Relaxed structures: Ga2InN3

Films of Ga2InN3 with (10-10) faces were cut to different thicknesses. Each has the bulk's composition, and bare surfaces. Indices refer to the conventional cell of the ordered crystal (P-3m1). The in-plane lattice was held at the bulk's, and all atoms relaxed.

The (10-10) surface of Ga2InN3 (P-3m1), 5.3 Å film, relaxed in PBEsol (VASP):
12
Lattice="3.0871 0 0 0 7.6009 0 0 0 17.456" pbc="T T F"
Ga 0 7.087 6.699
N 0 2.361 6.907
In 1.544 3.761 6.996
N 0 5.296 7.459
N 1.544 0.079 7.616
Ga 0 1.471 8.576
Ga 1.544 6.13 8.88
N 0 7.522 9.84
N 1.544 2.305 9.997
In 0 3.84 10.46
N 1.544 5.24 10.549
Ga 1.544 0.514 10.757

The (10-10) surface of Ga2InN3 (P-3m1), 8.0 Å film, relaxed in PBEsol (VASP):
18
Lattice="3.0871 0 0 0 7.6009 0 0 0 20.1296" pbc="T T F"
N 0 2.304 6.548
Ga 0 6.573 6.907
In 1.544 3.639 7.038
N 1.544 7.489 7.593
N 0 5.005 7.981
Ga 0 1.372 8.224
N 1.544 2.373 9.331
Ga 1.544 6.438 9.287
N 0 0 10.065
In 0 3.8 10.065
Ga 1.544 1.163 10.843
N 1.544 5.228 10.799
Ga 0 6.229 11.905
N 0 2.596 12.148
N 1.544 0.112 12.537
In 1.544 3.962 13.091
Ga 0 1.028 13.222
N 0 5.297 13.581

The (10-10) surface of Ga2InN3 (P-3m1), 10.7 Å film, relaxed in PBEsol (VASP):
24
Lattice="3.0871 0 0 0 7.6009 0 0 0 22.8033" pbc="T T F"
In 1.544 3.214 6.316
N 0 1.759 6.375
N 0 4.717 6.881
Ga 0 6.58 7.009
N 1.544 7.298 7.835
Ga 0 1.437 8.256
N 1.544 2.703 9.113
In 0 4.278 9.082
Ga 1.544 7.029 9.75
N 0 0.561 10.074
N 1.544 5.298 10.576
Ga 1.544 1.949 10.886
Ga 0 5.652 11.918
N 0 2.303 12.227
N 1.544 7.04 12.729
Ga 0 0.572 13.054
In 1.544 3.323 13.721
N 0 4.898 13.69
Ga 1.544 6.164 14.547
N 0 0.302 14.968
Ga 1.544 1.021 15.794
N 1.544 2.884 15.923
N 1.544 5.842 16.429
In 0 4.387 16.488
